Relaxed structures: Co5Pt6Cu

Films of Co5Pt6Cu with (010) faces were cut to different thicknesses. Each has the bulk's composition, and bare surfaces. Indices refer to the conventional cell of the ordered crystal (Cmmm). On the tetragonal axes of the simpler crystal in which Co and Cu aren't told apart, (010) is of the type {110}. The in-plane lattice was held at the bulk's, and all atoms relaxed.

Co5Pt6Cu (Cmmm), spin-polarized, relaxed in r2SCAN:
{"group": "Cmmm", "cell": {"a": 3.754, "b": 11.631, "c": 7.385}, "sites": [["Co", "2a", 0, 0, 0], ["Co", "4i", 0, 0.3329, 0], ["Co", "4j", 0, 0.3262, 0.5], ["Cu", "2d", 0, 0, 0.5], ["Pt", "4l", 0, 0.5, 0.2527], ["Pt", "8n", 0, 0.1664, 0.2477]]}

The (010) surface of Co5Pt6Cu (Cmmm), 5.7 Å film, spin-polarized, relaxed in PBEsol:
12
Lattice="7.2851 0 0 0 3.7734 0 0 0 16.953" pbc="T T F"
Co 3.643 0 6.61
Pt 1.828 1.887 6.597
Pt 5.457 1.887 6.597
Co 0 0 6.666
Pt 1.813 0 8.476
Pt 5.472 0 8.476
Co 0 1.887 8.476
Cu 3.643 1.887 8.476
Co 0 0 10.287
Co 3.643 0 10.343
Pt 1.828 1.887 10.356
Pt 5.457 1.887 10.356

The (010) surface of Co5Pt6Cu (Cmmm), 5.7 Å film, spin-polarized, relaxed in r2SCAN:
12
Lattice="7.387 0 0 0 3.7553 0 0 0 16.953" pbc="T T F"
Pt 1.838 1.878 6.545
Pt 5.549 1.878 6.545
Co 0 0 6.621
Co 3.693 0 6.595
Pt 1.837 0 8.476
Pt 5.55 0 8.476
Co 0 1.878 8.476
Cu 3.693 1.878 8.476
Co 0 0 10.332
Co 3.693 0 10.358
Pt 1.838 1.878 10.408
Pt 5.549 1.878 10.408

The (010) surface of Co5Pt6Cu (Cmmm), 11.4 Å film, spin-polarized, relaxed in PBEsol:
24
Lattice="7.2851 0 0 0 3.7734 0 0 0 22.6371" pbc="T T F"
Co 3.643 0 6.639
Pt 1.879 1.887 6.59
Pt 5.406 1.887 6.59
Co 0 0 6.684
Co 0 1.887 8.323
Pt 1.805 0 8.481
Pt 5.48 0 8.481
Cu 3.643 1.887 8.507
Co 0 0 10.426
Pt 1.792 1.887 10.372
Pt 5.493 1.887 10.372
Co 3.643 0 10.464
Co 0 1.887 12.211
Co 3.643 1.887 12.173
Pt 1.792 0 12.265
Pt 5.493 0 12.265
Cu 3.643 0 14.13
Pt 1.805 1.887 14.156
Pt 5.48 1.887 14.156
Co 0 0 14.314
Pt 1.879 0 16.047
Pt 5.406 0 16.047
Co 0 1.887 15.953
Co 3.643 1.887 15.998

The (010) surface of Co5Pt6Cu (Cmmm), 11.4 Å film, spin-polarized, relaxed in r2SCAN:
24
Lattice="7.387 0 0 0 3.7553 0 0 0 22.6371" pbc="T T F"
Co 3.693 0 6.526
Pt 1.844 1.878 6.496
Pt 5.543 1.878 6.496
Co 0 0 6.586
Pt 1.847 0 8.425
Pt 5.54 0 8.425
Co 0 1.878 8.371
Cu 3.693 1.878 8.409
Co 0 0 10.374
Co 3.693 0 10.425
Pt 1.843 1.878 10.352
Pt 5.544 1.878 10.352
Co 3.693 1.878 12.212
Pt 1.843 0 12.285
Pt 5.544 0 12.285
Co 0 1.878 12.264
Cu 3.693 0 14.228
Pt 1.847 1.878 14.212
Pt 5.54 1.878 14.212
Co 0 0 14.266
Pt 1.844 0 16.141
Pt 5.543 0 16.141
Co 0 1.878 16.051
Co 3.693 1.878 16.111

The (010) surface of Co5Pt6Cu (Cmmm), 17.1 Å film, spin-polarized, relaxed in PBEsol:
36
Lattice="7.2851 0 0 0 3.7734 0 0 0 28.3213" pbc="T T F"
Co 3.643 0 6.635
Pt 1.876 1.887 6.588
Pt 5.409 1.887 6.588
Co 0 0 6.682
Co 0 1.887 8.333
Pt 1.804 0 8.477
Pt 5.481 0 8.477
Cu 3.643 1.887 8.509
Co 0 0 10.418
Pt 1.787 1.887 10.371
Pt 5.498 1.887 10.371
Co 3.643 0 10.454
Co 0 1.887 12.249
Co 3.643 1.887 12.174
Pt 1.807 0 12.262
Pt 5.478 0 12.262
Co 0 0 14.161
Cu 3.643 0 14.161
Pt 1.813 1.887 14.161
Pt 5.472 1.887 14.161
Pt 1.807 0 16.059
Pt 5.478 0 16.059
Co 0 1.887 16.072
Co 3.643 1.887 16.147
Co 0 0 17.903
Co 3.643 0 17.867
Pt 1.787 1.887 17.951
Pt 5.498 1.887 17.951
Pt 1.804 0 19.844
Pt 5.481 0 19.844
Cu 3.643 1.887 19.812
Co 0 1.887 19.988
Co 0 0 21.64
Co 3.643 0 21.686
Pt 1.876 1.887 21.733
Pt 5.409 1.887 21.733

The (010) surface of Co5Pt6Cu (Cmmm), 17.1 Å film, spin-polarized, relaxed in r2SCAN:
36
Lattice="7.387 0 0 0 3.7553 0 0 0 28.3213" pbc="T T F"
Pt 1.843 1.878 6.43
Pt 5.544 1.878 6.43
Co 0 0 6.518
Co 3.693 0 6.47
Co 0 1.878 8.317
Pt 1.844 0 8.36
Pt 5.543 0 8.36
Cu 3.693 1.878 8.355
Co 0 0 10.302
Pt 1.83 1.878 10.29
Pt 5.557 1.878 10.29
Co 3.693 0 10.36
Pt 1.838 0 12.227
Pt 5.549 0 12.227
Co 0 1.878 12.212
Co 3.693 1.878 12.153
Co 0 0 14.161
Cu 3.693 0 14.161
Pt 1.865 1.878 14.161
Pt 5.522 1.878 14.161
Pt 1.838 0 16.094
Pt 5.549 0 16.094
Co 0 1.878 16.109
Co 3.693 1.878 16.168
Co 0 0 18.019
Co 3.693 0 17.961
Pt 1.83 1.878 18.032
Pt 5.557 1.878 18.032
Pt 1.844 0 19.961
Pt 5.543 0 19.961
Co 0 1.878 20.005
Cu 3.693 1.878 19.966
Co 0 0 21.804
Co 3.693 0 21.852
Pt 1.843 1.878 21.892
Pt 5.544 1.878 21.892
